Crystal record: KVW2O8 (Imma)

The starting structure is that of KBiW2O8 (C2/c), with Bi replaced by V.

VASP relaxed the atoms and the lattice in PBE+U, with PBE PAW potentials (O, K_sv, V_pv, W_sv), a 520 eV cutoff, Gaussian smearing of 0.05 eV, U = 3.25 eV on V d, U = 6.2 eV on W d and 4×4×4 k-points along the computed cell's own vectors. r2SCAN was run once at that geometry, with no U, from the same starting spins. The spins are collinear and spin–orbit coupling is left out, so no moment has an orbital part. An atom's moment is the part within a sphere round it, so the atoms' moments needn't add up to the cell's. In a test, such moments on V to Ni lay typically 0.2 to 0.4 μB from measured ordered moments. In a test, a search of spin orders like the one below ended with antiparallel spins for three in four known antiferromagnets, and with parallel ones for seven in eight ferromagnets.

Computing times, on virtual CPUs of a shared server
Method | k-points | Work | Runs | Total CPU time
PBE+U (VASP) | 4×4×4 | 1 cell of 24 atoms, relaxed | 5 | 2.1 h
r2SCAN (VASP) | 4×4×4 | 1 cell of 24 atoms, fixed geometry | 1 | 67 min
A total includes any relaxation, mostly from another method's geometry, and further runs for band edges, spin states, other properties or references, whose cells and meshes can differ.

The PBE+U formation energy is against the pure elements, each relaxed by the same method but with no U on V or W. It includes the fitted corrections of Wang et al. (2021) that the Materials Project uses: −0.687 eV for each O, −1.700 eV for each V and −4.438 eV for each W. In a test on known compounds, such values lay typically 0.05 eV per atom from measured enthalpies, and over 0.18 in one case of ten. It doesn't show whether the crystal is stable against other compounds.

The crystal is orthorhombic (Imma). Its 24-atom cell in extended XYZ format, in Å:
24
Lattice="5.5233 -5.0373 0.0039 5.5233 5.0373 0.0039 -4.8709 0 5.4807" pbc="T T T"
O 3.705 1.304 4.028
O 0.035 1.304 4.201
O 2.471 -1.304 1.461
O 6.14 -1.304 1.287
O 4.435 -1.304 3.206
O -0.695 -1.304 5.022
O 1.741 1.304 2.282
O 6.87 1.304 0.466
O 8.658 -0.715 0.338
O -0.047 -0.715 2.41
O -2.483 0.715 5.151
O 6.223 0.715 3.078
O 3.39 -3.851 2.405
O 5.221 -3.851 0.343
O 2.786 3.851 3.084
O 0.954 3.851 5.145
K 4.306 2.061 1.374
K 1.87 -2.061 4.114
V 1.87 2.221 4.114
V 4.306 -2.221 1.374
W 4.945 0 4.395
W 7.38 0 1.654
W -1.205 0 3.834
W 1.231 0 1.094

Spin moments in μB, in the same order of atoms:
PBE+U: −0.02 −0.02 0.02 0.02 0.02 0.02 −0.02 −0.02 0.00 0.00 0.00 0.00 0.00 0.00 0.00 0.00 0.00 0.00 1.85 −1.85 0.00 0.00 0.00 0.00
r2SCAN: 0.02 0.02 −0.02 −0.02 −0.02 −0.02 0.02 0.02 0.00 0.00 0.00 0.00 0.00 0.00 0.00 0.00 0.00 0.00 −1.76 1.76 0.00 0.00 0.00 0.00

Property | Method and value
Net spin moment of the 24-atom cell | PBE+U gives 0.00 μB, r2SCAN gives 0.01 μB
Formation energy | PBE+U gives −2.301 eV/atom
Volume | PBE+U gives 12.72 Å³ per atom

In PBE+U the state given has antiparallel spins that cancel, and a gap at the computed k-points. Its spins started with sizes of 3 μB on V. The crystal was first relaxed from a start with parallel spins, and one other pattern of signs was then tried at that geometry. That lay 5 meV per atom of V below the first state, so it was relaxed in its turn and is the one given. The first had parallel spins, with a net moment of 4.00 μB for this cell. So small a difference leaves the true order open. The relaxation kept the symmetry of the atoms and their starting spins. Any distortions of under 0.02 Å were then averaged out. The crystal started in the space group C2/c and ended in Imma. That change may belong to this one state at 0 K, and need not be seen in a sample.